Relaxed structures: Zn7Se5Te2

One point defect at a time was put into Zn7Se5Te2: Zn vacancy (site 7 of 7); Se interstitial; Li interstitial. The perfect cell has 42 atoms. Its lattice was held, and the atoms relaxed.

A neutral Zn vacancy (site 7 of 7) in Zn7Se5Te2 (R3m), 42-atom cell, spin-polarized, relaxed in r2SCAN:
41
Lattice="-6.1518 -3.5517 0 6.1518 -3.5517 0 2.0506 1.1839 23.4166" pbc="T T T"
Zn -2.057 -3.555 0.178
Zn 2.058 -3.555 0.178
Zn 6.152 -3.544 0.178
Se -2.038 -3.545 2.574
Se 2.037 -3.544 2.574
Se 0 -0.015 2.574
Zn -4.102 -2.368 3.196
Zn 4.1 -2.369 3.196
Se -0.001 -2.368 5.628
Se -4.102 -2.368 5.719
Se 4.101 -2.368 5.719
Zn -0.001 -4.681 6.375
Zn -2.004 -1.212 6.375
Zn 2.003 -1.211 6.374
Te 0 -4.736 9.104
Te -2.051 -1.184 9.104
Te 2.05 -1.184 9.103
Zn -2.048 -3.55 10.148
Zn 2.048 -3.55 10.149
Zn 0 -0.003 10.149
Se -2.051 -3.552 12.602
Se 2.051 -3.552 12.602
Se 0 0 12.602
Zn -4.101 -2.368 13.369
Zn 0 -2.368 13.368
Zn 4.101 -2.368 13.369
Se -4.101 -2.367 15.835
Se 0 -2.368 15.835
Se 4.101 -2.368 15.835
Zn 0 -4.736 16.614
Zn -2.051 -1.184 16.614
Zn 2.051 -1.184 16.613
Te 0.001 -4.735 19.261
Te -2.05 -1.183 19.261
Te 2.051 -1.183 19.259
Zn -2.05 -3.552 20.345
Zn 2.051 -3.55 20.345
Zn 0.002 0 20.345
Se -2.056 -3.555 22.746
Se 2.051 -3.544 22.746
Se 0.007 -0.003 22.746

A neutral Zn vacancy (site 7 of 7) in Zn7Se5Te2 (R3m), 42-atom cell, spin-polarized, relaxed in PBEsol:
41
Lattice="-6.1121 -3.5288 0 6.1121 -3.5288 0 2.0374 1.1763 23.2709" pbc="T T T"
Zn -2.046 -3.534 0.191
Zn 2.045 -3.534 0.191
Zn 6.112 -3.519 0.191
Se -1.994 -3.504 2.581
Se 1.994 -3.504 2.581
Se 0 -0.05 2.581
Zn -4.075 -2.353 3.17
Zn 4.074 -2.353 3.17
Se 0.001 -2.352 5.523
Se -4.074 -2.352 5.681
Se 4.075 -2.352 5.681
Zn 0 -4.637 6.326
Zn -1.978 -1.21 6.326
Zn 1.979 -1.21 6.327
Te 0 -4.702 9.028
Te -2.035 -1.177 9.028
Te 2.035 -1.177 9.029
Zn -2.037 -3.528 10.076
Zn 2.037 -3.528 10.076
Zn 0 0 10.076
Se -2.038 -3.529 12.517
Se 2.038 -3.529 12.517
Se 6.112 -3.528 12.517
Zn -4.075 -2.353 13.283
Zn 0 -2.353 13.28
Zn 4.075 -2.353 13.283
Se -4.075 -2.353 15.739
Se -0.001 -2.353 15.737
Se 4.074 -2.353 15.739
Zn -0.001 -4.705 16.515
Zn -2.038 -1.177 16.515
Zn 2.037 -1.177 16.515
Te 0 -4.705 19.145
Te -2.037 -1.176 19.145
Te 2.038 -1.176 19.145
Zn -2.037 -3.529 20.229
Zn 2.037 -3.529 20.229
Zn 0 0 20.229
Se -2.043 -3.532 22.62
Se 2.037 -3.523 22.62
Se 0.005 -0.003 22.62

A neutral Se interstitial in Zn7Se5Te2 (R3m), 42-atom cell, relaxed in r2SCAN:
43
Lattice="-6.1518 -3.5517 0 6.1518 -3.5517 0 2.0506 1.1839 23.4166" pbc="T T T"
Zn 2.051 -3.605 0.233
Zn -2.097 -3.525 0.233
Zn 0.006 0.003 0.244
Se 2.074 -3.559 2.665
Se -2.045 -3.528 2.665
Se 0.019 0.011 2.673
Zn -4.088 -2.36 3.399
Zn 0.025 -2.362 3.365
Zn 4.118 -2.349 3.365
Se -4.06 -2.344 5.824
Se 0.053 -2.343 5.801
Se 4.149 -2.335 5.801
Zn 0.046 -4.703 6.536
Zn -1.999 -1.154 6.5
Zn 2.102 -1.16 6.536
Te 0.09 -4.682 9.145
Te -1.967 -1.136 9.101
Te 2.142 -1.133 9.145
Zn -1.957 -3.485 10.102
Zn 2.155 -3.504 10.102
Zn 0.074 0.043 10.082
Se 2.219 -3.487 12.521
Se -1.91 -3.438 12.521
Se 0.099 0.057 12.497
Zn -3.995 -2.306 13.207
Zn 0.184 -2.305 13.227
Zn 4.247 -2.24 13.227
Se -4.313 -2.49 15.593
Se 0.346 -2.371 15.667
Se 4.271 -2.067 15.667
Zn -1.274 -0.735 16.287
Zn 0.122 -4.603 16.656
Zn 2.226 -1.145 16.656
Te -2.914 -1.683 17.886
Te -0.077 -4.707 19.349
Te 2.037 -1.265 19.349
Se -2.032 -1.173 20.307
Zn 0.058 0.033 20.414
Zn -2.11 -3.613 20.539
Zn 1.968 -3.572 20.539
Se 0.038 0.022 22.883
Se 1.986 -3.535 22.97
Se 4.083 -0.064 22.97

A neutral Se interstitial in Zn7Se5Te2 (R3m), 42-atom cell, relaxed in PBEsol:
43
Lattice="-6.1121 -3.5288 0 6.1121 -3.5288 0 2.0374 1.1763 23.2709" pbc="T T T"
Zn 2.03 -3.593 0.224
Zn -2.097 -3.503 0.224
Zn -0.004 -0.002 0.236
Se -2.039 -3.507 2.645
Se 2.055 -3.541 2.645
Se 0.013 0.007 2.654
Zn 0.019 -2.351 3.339
Zn 4.085 -2.336 3.339
Zn -4.068 -2.349 3.377
Se -4.035 -2.329 5.79
Se 0.052 -2.329 5.763
Se 4.121 -2.319 5.763
Zn 0.044 -4.673 6.494
Zn 2.087 -1.154 6.494
Zn -1.986 -1.147 6.455
Te -1.945 -1.123 9.04
Te 0.098 -4.647 9.087
Te 2.137 -1.12 9.087
Zn -1.934 -3.457 10.04
Zn 2.151 -3.476 10.04
Zn 0.081 0.047 10.025
Se 2.22 -3.453 12.445
Se -1.88 -3.409 12.445
Se 0.118 0.068 12.427
Zn -3.945 -2.278 13.12
Zn 0.195 -2.279 13.152
Zn 4.236 -2.22 13.152
Se -4.29 -2.477 15.494
Se 0.343 -2.354 15.578
Se 4.244 -2.055 15.578
Zn -1.288 -0.744 16.201
Zn 0.125 -4.573 16.558
Zn 2.214 -1.134 16.558
Te -2.928 -1.691 17.796
Te -0.076 -4.671 19.219
Te 2.029 -1.26 19.219
Se -2.021 -1.167 20.21
Zn 0.06 0.034 20.264
Zn -2.099 -3.594 20.409
Zn 1.95 -3.55 20.409
Se 0.029 0.017 22.724
Se 1.962 -3.517 22.826
Se 4.047 -0.071 22.826

A neutral Li interstitial in Zn7Se5Te2 (R3m), 42-atom cell, relaxed in r2SCAN:
43
Lattice="-6.1518 -3.5517 0 6.1518 -3.5517 0 2.0506 1.1839 23.4166" pbc="T T T"
Zn -2.05 -3.565 0.097
Zn -6.14 -3.545 0.095
Zn 2.04 -3.545 0.097
Se -2.05 -3.554 2.539
Se 2.049 -3.55 2.539
Se 0.004 0.002 2.538
Zn -4.1 -2.367 3.304
Zn 0 -2.366 3.304
Zn 4.103 -2.369 3.304
Se -4.102 -2.368 5.753
Se 0 -2.365 5.753
Se 4.104 -2.369 5.753
Zn 0 -4.732 6.509
Zn -2.053 -1.185 6.511
Zn 2.054 -1.185 6.509
Te -0.001 -4.727 9.15
Te -2.059 -1.189 9.152
Te 2.058 -1.189 9.15
Zn -0.001 0 10.12
Zn -2.051 -3.553 10.166
Zn 2.049 -3.552 10.166
Se -2.052 -3.553 12.619
Se 2.049 -3.552 12.619
Se -0.001 -0.001 12.565
Zn -4.117 -2.377 13.31
Zn -0.001 -2.351 13.309
Zn 4.115 -2.377 13.309
Se -4.191 -2.42 15.816
Se 4.189 -2.42 15.816
Se -0.001 -2.266 15.816
Zn -0.002 -4.565 16.542
Zn -2.2 -1.27 16.542
Zn 2.198 -1.271 16.542
Li 0 0 17.555
Te 0.001 -4.735 19.249
Te -2.049 -1.183 19.25
Te 2.051 -1.183 19.249
Zn -2.049 -3.551 20.309
Zn 2.052 -3.551 20.309
Zn 0.001 0.001 20.387
Se -2.05 -3.551 22.727
Se 2.051 -3.551 22.727
Se 0 0 22.777

A neutral Li interstitial in Zn7Se5Te2 (R3m), 42-atom cell, relaxed in PBEsol:
43
Lattice="-6.1121 -3.5288 0 6.1121 -3.5288 0 2.0374 1.1763 23.2709" pbc="T T T"
Zn -6.098 -3.521 0.093
Zn -2.034 -3.539 0.094
Zn 2.031 -3.521 0.094
Se -2.034 -3.529 2.524
Se 2.038 -3.526 2.524
Se 0.005 0.003 2.522
Zn -4.072 -2.351 3.282
Zn 4.078 -2.352 3.282
Zn 0.002 -2.35 3.282
Se -4.076 -2.353 5.718
Se 4.078 -2.354 5.718
Se 0 -2.349 5.718
Zn 0 -4.701 6.468
Zn -2.041 -1.178 6.469
Zn 2.041 -1.178 6.468
Te -0.002 -4.697 9.089
Te -2.048 -1.182 9.09
Te 2.043 -1.182 9.089
Zn -2.04 -3.531 10.104
Zn 2.034 -3.53 10.104
Zn -0.002 -0.001 10.057
Se -2.039 -3.53 12.54
Se 2.036 -3.53 12.54
Se -0.002 -0.001 12.486
Zn -4.092 -2.362 13.226
Zn 4.087 -2.362 13.226
Zn -0.002 -2.337 13.226
Se -4.165 -2.405 15.716
Se 4.157 -2.403 15.716
Se -0.003 -2.256 15.716
Zn -2.184 -1.261 16.449
Zn -0.006 -4.545 16.451
Zn 2.173 -1.262 16.451
Li -0.004 -0.003 17.453
Te 0.004 -4.7 19.125
Te -2.038 -1.177 19.125
Te 2.043 -1.175 19.125
Zn -2.034 -3.528 20.185
Zn 2.04 -3.526 20.185
Zn 0.002 0.001 20.252
Se -2.033 -3.526 22.59
Se 2.042 -3.526 22.59
Se 0.004 0.002 22.633
